Relaxed structures: BaNi2Sn2O7

In BaNi2Sn2O7, every Ba atom was replaced by Ca or Pb. Each began in the structure of BaNi2Sn2O7, and the atoms and the lattice relaxed within its symmetry.

BaNi2Sn2O7 (I4/mmm), spin-polarized, not the ground state, relaxed in optPBE-vdW (VASP):
{"group": "I4/mmm", "cell": {"a": 4.209, "c": 17.199}, "sites": [["Ba", "2a", 0, 0, 0], ["Ni", "4d", 0, 0.5, 0.25], ["O", "2b", 0, 0, 0.5], ["O", "4e", 0, 0, 0.2611], ["O", "8g", 0, 0.5, 0.1232], ["Sn", "4e", 0, 0, 0.3809]]}

CaNi2Sn2O7 (I4/mmm), spin-polarized, not the ground state, unstable to distortion according to a learned potential, relaxed in PBEsol (our DFT code):
{"group": "I4/mmm", "cell": {"a": 4.09, "c": 16.723}, "sites": [["Ca", "2a", 0, 0, 0], ["Ni", "4d", 0, 0.5, 0.25], ["O", "2b", 0, 0, 0.5], ["O", "4e", 0, 0, 0.2593], ["O", "8g", 0, 0.5, 0.1191], ["Sn", "4e", 0, 0, 0.3819]]}

CaNi2Sn2O7 (I4/mmm), spin-polarized, not the ground state, unstable to distortion according to a learned potential, relaxed in r2SCAN (our DFT code):
{"group": "I4/mmm", "cell": {"a": 4.099, "c": 16.773}, "sites": [["Ca", "2a", 0, 0, 0], ["Ni", "4d", 0, 0.5, 0.25], ["O", "2b", 0, 0, 0.5], ["O", "4e", 0, 0, 0.261], ["O", "8g", 0, 0.5, 0.1189], ["Sn", "4e", 0, 0, 0.3827]]}

CaNi2Sn2O7 (I4/mmm), spin-polarized, not the ground state, unstable to distortion according to a learned potential, relaxed in optPBE-vdW (VASP):
{"group": "I4/mmm", "cell": {"a": 4.151, "c": 16.992}, "sites": [["Ca", "2a", 0, 0, 0], ["Ni", "4d", 0, 0.5, 0.25], ["O", "2b", 0, 0, 0.5], ["O", "4e", 0, 0, 0.2607], ["O", "8g", 0, 0.5, 0.1181], ["Sn", "4e", 0, 0, 0.3827]]}

PbNi2Sn2O7 (I4/mmm), spin-polarized, not the ground state, unstable to distortion according to a learned potential, relaxed in PBEsol (our DFT code):
{"group": "I4/mmm", "cell": {"a": 4.111, "c": 16.879}, "sites": [["Ni", "4d", 0, 0.5, 0.25], ["O", "2b", 0, 0, 0.5], ["O", "4e", 0, 0, 0.2601], ["O", "8g", 0, 0.5, 0.1232], ["Pb", "2a", 0, 0, 0], ["Sn", "4e", 0, 0, 0.3816]]}

PbNi2Sn2O7 (I4/mmm), spin-polarized, not the ground state, unstable to distortion according to a learned potential, relaxed in r2SCAN (our DFT code):
{"group": "I4/mmm", "cell": {"a": 4.121, "c": 16.926}, "sites": [["Ni", "4d", 0, 0.5, 0.25], ["O", "2b", 0, 0, 0.5], ["O", "4e", 0, 0, 0.2616], ["O", "8g", 0, 0.5, 0.1223], ["Pb", "2a", 0, 0, 0], ["Sn", "4e", 0, 0, 0.3821]]}

PbNi2Sn2O7 (I4/mmm), spin-polarized, not the ground state, unstable to distortion according to a learned potential, relaxed in optPBE-vdW (VASP):
{"group": "I4/mmm", "cell": {"a": 4.18, "c": 17.151}, "sites": [["Ni", "4d", 0, 0.5, 0.25], ["O", "2b", 0, 0, 0.5], ["O", "4e", 0, 0, 0.2614], ["O", "8g", 0, 0.5, 0.1224], ["Pb", "2a", 0, 0, 0], ["Sn", "4e", 0, 0, 0.3821]]}

PbNi2Sn2O7 (I4/mmm), held on the lattice of BaNi2Sn2O7, spin-polarized, relaxed in HSE06 (our DFT code):
{"group": "I4/mmm", "cell": {"a": 4.144, "c": 16.993}, "sites": [["Ni", "4d", 0, 0.5, 0.25], ["O", "2b", 0, 0, 0.5], ["O", "4e", 0, 0, 0.2628], ["O", "8g", 0, 0.5, 0.122], ["Pb", "2a", 0, 0, 0], ["Sn", "4e", 0, 0, 0.3825]]}

PbNi2Sn2O7 (I4/mmm), held on the lattice of BaNi2Sn2O7, spin-polarized, relaxed in PBEsol (our DFT code):
{"group": "I4/mmm", "cell": {"a": 4.138, "c": 16.928}, "sites": [["Ni", "4d", 0, 0.5, 0.25], ["O", "2b", 0, 0, 0.5], ["O", "4e", 0, 0, 0.2606], ["O", "8g", 0, 0.5, 0.1233], ["Pb", "2a", 0, 0, 0], ["Sn", "4e", 0, 0, 0.3816]]}

PbNi2Sn2O7 (I4/mmm), held on the lattice of BaNi2Sn2O7, spin-polarized, relaxed in r2SCAN (our DFT code):
{"group": "I4/mmm", "cell": {"a": 4.15, "c": 16.988}, "sites": [["Ni", "4d", 0, 0.5, 0.25], ["O", "2b", 0, 0, 0.5], ["O", "4e", 0, 0, 0.262], ["O", "8g", 0, 0.5, 0.1225], ["Pb", "2a", 0, 0, 0], ["Sn", "4e", 0, 0, 0.3822]]}

PbNi2Sn2O7 (I4/mmm), held on the lattice of BaNi2Sn2O7, spin-polarized, relaxed in optPBE-vdW (VASP):
{"group": "I4/mmm", "cell": {"a": 4.209, "c": 17.2}, "sites": [["Ni", "4d", 0, 0.5, 0.25], ["O", "2b", 0, 0, 0.5], ["O", "4e", 0, 0, 0.2619], ["O", "8g", 0, 0.5, 0.1226], ["Pb", "2a", 0, 0, 0], ["Sn", "4e", 0, 0, 0.3821]]}
